Relaxed structures: MgZn3O4

One point defect at a time was put into MgZn3O4: O vacancy (site 1 of 2); O vacancy (site 2 of 2); Zn vacancy (site 1 of 2). The perfect cell has 32 atoms. Its lattice was held, and the atoms relaxed.

A neutral O vacancy (site 1 of 2) in MgZn3O4 (Cmcm), 32-atom cell, relaxed in r2SCAN:
31
Lattice="7.7955 0 0 0 -7.7882 0 -3.8977 3.8941 -6.504" pbc="T T T"
O 3.898 -2.481 -6.5
O 0 -1.443 -6.488
Zn -1.397 0.012 -6.502
Zn 1.397 0.012 -6.502
O 0 1.462 -6.493
O -1.402 -3.977 -4.871
O 1.402 -3.977 -4.871
Mg 0 -2.56 -4.882
Zn 3.898 -1.427 -4.858
O -2.464 0.007 -4.867
O 2.464 0.007 -4.867
Mg 3.898 1.384 -4.882
Zn 0 2.29 -4.687
O 3.898 -5.32 -3.272
Zn 2.491 -3.896 -3.26
Zn 5.304 -3.896 -3.26
O 0 -1.409 -3.289
Zn -1.295 0.157 -3.297
Zn 1.295 0.157 -3.297
O 3.898 -2.467 -3.228
Zn 0 -2.449 -1.656
O 2.434 0.034 -1.681
O 5.361 0.034 -1.681
Zn 3.898 -6.342 -1.637
Mg 0 -5.283 -1.597
O 1.418 -3.913 -1.628
O 6.377 -3.913 -1.628
Mg 3.898 -1.349 -1.63
O 0 -1.443 -0.005
Zn 1.425 -0.03 -0.001
Zn 6.37 -0.03 -0.001

A neutral O vacancy (site 1 of 2) in MgZn3O4 (Cmcm), 32-atom cell, relaxed in PBEsol:
31
Lattice="7.7959 0 0 0 -7.7972 0 -3.8979 3.8986 -6.4972" pbc="T T T"
O 3.898 -2.488 -6.49
O 0 -1.44 -6.483
Zn -1.398 0.011 -6.495
Zn 1.398 0.011 -6.495
O 0 1.457 -6.481
O -1.4 -3.993 -4.865
O 1.4 -3.993 -4.865
Mg 0 -2.563 -4.875
Zn 3.898 -1.431 -4.853
O -2.463 0.002 -4.862
O 2.463 0.002 -4.862
Mg 3.898 1.388 -4.878
Zn 0 2.286 -4.682
O 3.898 -5.321 -3.264
Zn 2.49 -3.904 -3.257
Zn 5.306 -3.904 -3.257
O 0 -1.401 -3.281
Zn -1.297 0.158 -3.294
Zn 1.297 0.158 -3.294
O 3.898 -2.477 -3.23
Zn 0 -2.449 -1.655
O 2.434 0.043 -1.68
O 5.362 0.043 -1.68
Zn 3.898 -6.345 -1.634
Mg 0 -5.294 -1.603
O 1.417 -3.91 -1.627
O 6.378 -3.91 -1.627
Mg 3.898 -1.351 -1.629
O 0 -1.437 -0.01
Zn 1.425 -0.028 -0.001
Zn 6.371 -0.028 -0.001

A neutral O vacancy (site 1 of 2) in MgZn3O4 (Cmcm), 32-atom cell, relaxed in r2SCAN+D4:
31
Lattice="7.7689 0 0 0 -7.7536 0 -3.8844 3.8768 -6.502" pbc="T T T"
O 3.884 -2.468 -6.498
O 0 -1.439 -6.484
Zn -1.395 0.013 -6.501
Zn 1.395 0.013 -6.501
O 0 1.461 -6.491
O -1.398 -3.962 -4.868
O 1.398 -3.962 -4.868
Mg 0 -2.548 -4.88
Zn 3.884 -1.422 -4.857
O -2.453 0.008 -4.865
O 2.453 0.008 -4.865
Mg 3.884 1.379 -4.881
Zn 0 2.274 -4.681
O 3.884 -5.299 -3.273
Zn 2.481 -3.877 -3.259
Zn 5.288 -3.877 -3.259
O 0 -1.404 -3.289
Zn -1.29 0.163 -3.297
Zn 1.29 0.163 -3.297
O 3.884 -2.452 -3.225
Zn 0 -2.437 -1.658
O 2.423 0.035 -1.682
O 5.346 0.035 -1.682
Zn 3.884 -6.31 -1.637
Mg 0 -5.266 -1.6
O 1.415 -3.9 -1.628
O 6.354 -3.9 -1.628
Mg 3.884 -1.342 -1.629
O 0 -1.441 -0.006
Zn 1.423 -0.031 0
Zn 6.346 -0.031 0

A neutral O vacancy (site 2 of 2) in MgZn3O4 (Cmcm), 32-atom cell, relaxed in r2SCAN:
31
Lattice="7.7955 0 0 0 -7.7882 0 -3.8977 3.8941 -6.504" pbc="T T T"
O 0.027 1.473 -6.474
O 3.881 2.438 -6.481
Zn -2.506 3.856 -6.495
Zn 2.394 -3.955 -6.29
O -1.366 -3.901 -4.878
Mg -0.146 -2.387 -4.878
Zn 3.898 -1.467 -4.878
O -2.447 -0.043 -4.878
O 2.482 -0.026 -4.878
Mg 3.915 1.341 -4.878
Zn 0.265 2.601 -4.878
Zn 2.394 -3.955 -3.466
O 3.881 -5.35 -3.275
Zn 5.289 -3.932 -3.261
O 3.85 -2.52 -3.251
O 0.027 1.473 -3.282
O -0.009 -1.396 -3.244
Zn 1.415 0.022 -3.25
Zn -1.405 0.07 -3.211
O 1.448 -3.9 -1.697
Zn 3.9 -6.363 -1.619
Mg 0.006 -5.295 -1.617
O 6.373 -3.906 -1.634
Zn 0.002 -2.469 -1.633
Mg 3.904 -1.401 -1.635
O 2.475 -0.012 -1.618
O 5.345 -0.006 -1.555
O 7.748 -6.414 -0.001
O 3.889 -5.291 -0.008
Zn 5.313 -3.873 -0.002
Zn 2.493 -3.824 -0.041

A neutral O vacancy (site 2 of 2) in MgZn3O4 (Cmcm), 32-atom cell, relaxed in PBEsol:
31
Lattice="7.7959 0 0 0 -7.7972 0 -3.8979 3.8986 -6.4972" pbc="T T T"
O 3.847 -2.531 -6.493
O 0.029 1.471 -6.463
O 3.879 2.448 -6.477
Zn -2.505 3.861 -6.486
Zn 2.393 -3.962 -6.285
O -1.362 -3.914 -4.873
Mg -0.141 -2.39 -4.873
Zn 3.896 -1.473 -4.873
O -2.448 -0.051 -4.873
O 2.482 -0.034 -4.873
Mg 3.913 1.343 -4.873
Zn 0.268 2.601 -4.873
Zn 2.393 -3.962 -3.46
O 3.879 -5.349 -3.269
Zn 5.29 -3.936 -3.26
O 3.847 -2.531 -3.253
O 0.029 1.471 -3.283
O -0.007 -1.391 -3.235
Zn 1.417 0.023 -3.246
Zn -1.405 0.07 -3.209
O 1.447 -3.897 -1.694
Zn 3.9 -6.367 -1.618
Mg 0.006 -5.302 -1.614
O 6.373 -3.903 -1.634
Zn 0.002 -2.469 -1.631
Mg 3.904 -1.403 -1.634
O 2.475 -0.005 -1.614
O 5.345 0.002 -1.554
O 3.891 -5.29 -0.013
Zn 5.315 -3.876 -0.003
Zn 2.493 -3.829 -0.039

A neutral O vacancy (site 2 of 2) in MgZn3O4 (Cmcm), 32-atom cell, relaxed in r2SCAN+D4:
31
Lattice="7.7689 0 0 0 -7.7536 0 -3.8844 3.8768 -6.502" pbc="T T T"
O 0.028 1.472 -6.471
O 3.865 2.424 -6.477
Zn -2.496 3.837 -6.493
Zn 2.38 -3.937 -6.284
O -1.363 -3.885 -4.876
Mg -0.146 -2.374 -4.876
Zn 3.886 -1.463 -4.876
O -2.434 -0.045 -4.876
O 2.473 -0.026 -4.876
Mg 3.904 1.334 -4.876
Zn 0.273 2.595 -4.876
Zn 2.38 -3.937 -3.469
O 3.865 -5.329 -3.276
Zn 5.273 -3.916 -3.26
O 0.028 1.472 -3.282
O 3.834 -2.508 -3.249
O -0.008 -1.393 -3.244
Zn 1.413 0.023 -3.249
Zn -1.401 0.072 -3.209
O 1.445 -3.884 -1.697
Zn 3.886 -6.332 -1.619
Mg 0.006 -5.273 -1.616
O 6.348 -3.89 -1.635
Zn 0.002 -2.455 -1.632
Mg 3.891 -1.396 -1.635
O 2.464 -0.013 -1.616
O 5.33 -0.007 -1.554
O 7.719 -6.384 -0.002
O 3.877 -5.269 -0.007
Zn 5.298 -3.854 -0.002
Zn 2.483 -3.805 -0.042

A neutral Zn vacancy (site 1 of 2) in MgZn3O4 (Cmcm), 32-atom cell, spin-polarized, relaxed in r2SCAN:
{"group": "C2", "cell": {"a": 15.161, "b": 7.795, "c": 7.788, "beta": 120.91}, "sites": [["Mg", "4c", 0.1222, 0.2473, 0.8008], ["Mg", "4c", 0.1271, 0.7485, 0.305], ["O", "4c", 0.0004, 0.7832, 0.7046], ["O", "4c", 0.0004, 0.2463, 0.1808], ["O", "4c", 0.1238, 0.065, 0.6234], ["O", "4c", 0.1252, 0.5669, 0.1239], ["O", "4c", 0.1278, 0.933, 0.1276], ["O", "4c", 0.135, 0.4212, 0.6308], ["O", "4c", 0.2475, 0.249, 0.0641], ["O", "4c", 0.2491, 0.25, 0.4309], ["Zn", "2a", 0, 0.0623, 0], ["Zn", "2a", 0, 0.4292, 0], ["Zn", "2b", 0, 0.9148, 0.5], ["Zn", "4c", 0.1232, 0.2495, 0.4394], ["Zn", "4c", 0.1269, 0.7505, 0.9418], ["Zn", "4c", 0.2483, 0.5704, 0.7484], ["Zn", "4c", 0.2492, 0.9314, 0.7501]]}

A neutral Zn vacancy (site 1 of 2) in MgZn3O4 (Cmcm), 32-atom cell, spin-polarized, relaxed in PBEsol:
{"group": "C2", "cell": {"a": 15.154, "b": 7.796, "c": 7.797, "beta": 120.97}, "sites": [["Mg", "4c", 0.1222, 0.7526, 0.9443], ["Mg", "4c", 0.1273, 0.251, 0.449], ["O", "4c", 0.0008, 0.2159, 0.7966], ["O", "4c", 0.0009, 0.7534, 0.3213], ["O", "4c", 0.1236, 0.9364, 0.1251], ["O", "4c", 0.1252, 0.4328, 0.6276], ["O", "4c", 0.1275, 0.0666, 0.6284], ["O", "4c", 0.1352, 0.5799, 0.1398], ["O", "4c", 0.2479, 0.7514, 0.9307], ["O", "4c", 0.2487, 0.7505, 0.5684], ["Zn", "2a", 0, 0.0861, 0], ["Zn", "2b", 0, 0.5706, 0.5], ["Zn", "2b", 0, 0.9372, 0.5], ["Zn", "4c", 0.1234, 0.7493, 0.307], ["Zn", "4c", 0.127, 0.2486, 0.8121], ["Zn", "4c", 0.2477, 0.4306, 0.2475], ["Zn", "4c", 0.2494, 0.0688, 0.2483]]}

A neutral Zn vacancy (site 1 of 2) in MgZn3O4 (Cmcm), 32-atom cell, spin-polarized, relaxed in r2SCAN+D4:
{"group": "C2", "cell": {"a": 15.14, "b": 7.769, "c": 7.754, "beta": 120.81}, "sites": [["Mg", "4c", 0.122, 0.2518, 0.4435], ["Mg", "4c", 0.127, 0.7523, 0.9486], ["O", "4c", 0.0003, 0.2542, 0.8197], ["O", "4c", 0.0003, 0.7179, 0.2963], ["O", "4c", 0.1237, 0.4346, 0.6239], ["O", "4c", 0.1252, 0.9338, 0.1264], ["O", "4c", 0.1279, 0.5674, 0.1279], ["O", "4c", 0.1341, 0.0771, 0.6384], ["O", "4c", 0.2473, 0.2508, 0.4313], ["O", "4c", 0.2491, 0.2498, 0.0668], ["Zn", "2a", 0, 0.0709, 0], ["Zn", "2a", 0, 0.4387, 0], ["Zn", "2b", 0, 0.5848, 0.5], ["Zn", "4c", 0.123, 0.2498, 0.807], ["Zn", "4c", 0.1269, 0.7501, 0.3123], ["Zn", "4c", 0.2484, 0.9298, 0.7483], ["Zn", "4c", 0.249, 0.5682, 0.7481]]}
